Relaxed structures: TiTaO4

In TiTaO4, every Ta atom was replaced by Ge, Nb or Sn. Each began in the structure of TiTaO4, and the atoms and the lattice relaxed within its symmetry.

TiGeO4 (R-3m), held on the lattice of TiTaO4, relaxed in PBEsol (VASP):
{"group": "R-3m", "cell": {"a": 3.518, "c": 16.448}, "sites": [["Ge", "3b", 0, 0, 0.5], ["O", "6c", 0, 0, 0.1265], ["O", "6c", 0, 0, 0.3768], ["Ti", "3a", 0, 0, 0]]}
